Relaxed structures: Mg2CdZn2Se5

In Mg2CdZn2Se5, every Mg atom was replaced by Be or Ni. Each began in the structure of Mg2CdZn2Se5, and the atoms and the lattice relaxed within its symmetry.

Mg2CdZn2Se5 (I-4m2), relaxed in PBEsol (VASP):
{"group": "I-4m2", "cell": {"a": 4.119, "c": 29.457}, "sites": [["Cd", "2b", 0, 0, 0.5], ["Mg", "4e", 0, 0, 0.3016], ["Se", "2c", 0, 0.5, 0.25], ["Se", "4f", 0, 0.5, 0.055], ["Se", "4f", 0, 0.5, 0.6467], ["Zn", "4e", 0, 0, 0.1007]]}

Be2CdZn2Se5 (I-4m2), relaxed in PBEsol (VASP):
{"group": "I-4m2", "cell": {"a": 3.87, "c": 28.235}, "sites": [["Be", "4e", 0, 0, 0.2929], ["Cd", "2b", 0, 0, 0.5], ["Se", "2c", 0, 0.5, 0.25], ["Se", "4f", 0, 0.5, 0.0615], ["Se", "4f", 0, 0.5, 0.6649], ["Zn", "4e", 0, 0, 0.1128]]}

Ni2CdZn2Se5 (I-4m2), relaxed in PBEsol (VASP):
{"group": "I-4m2", "cell": {"a": 3.99, "c": 27.08}, "sites": [["Cd", "2b", 0, 0, 0.5], ["Ni", "4e", 0, 0, 0.2922], ["Se", "2c", 0, 0.5, 0.25], ["Se", "4f", 0, 0.5, 0.0621], ["Se", "4f", 0, 0.5, 0.6658], ["Zn", "4e", 0, 0, 0.1137]]}
